Relaxed structures: SrCaBr4

One point defect at a time was put into SrCaBr4: Ca vacancy; Sr vacancy. The perfect cell has 24 atoms. Its lattice was held, and the atoms relaxed.

A neutral Ca vacancy in SrCaBr4 (R-3m), 24-atom cell, spin-polarized, relaxed in PBE (GPAW):
{"group": "R-3m", "cell": {"a": 10.382, "c": 25.189}, "sites": [["Br", "6c", 0, 0, 0.1265], ["Br", "6c", 0, 0, 0.3737], ["Br", "18h", 0.0048, 0.5024, 0.122], ["Br", "18h", 0.0164, 0.5082, 0.3721], ["Ca", "9e", 0, 0.5, 0], ["Sr", "3b", 0, 0, 0.5], ["Sr", "9d", 0, 0.5, 0.5]]}

A neutral Sr vacancy in SrCaBr4 (R-3m), 24-atom cell, relaxed in PBE (GPAW):
{"group": "R-3m", "cell": {"a": 10.382, "c": 25.189}, "sites": [["Br", "6c", 0, 0, 0.1204], ["Br", "6c", 0, 0, 0.3667], ["Br", "18h", 0.0043, 0.5021, 0.6294], ["Br", "18h", 0.0093, 0.5047, 0.8806], ["Ca", "3a", 0, 0, 0], ["Ca", "9e", 0, 0.5, 0], ["Sr", "9d", 0, 0.5, 0.5]]}
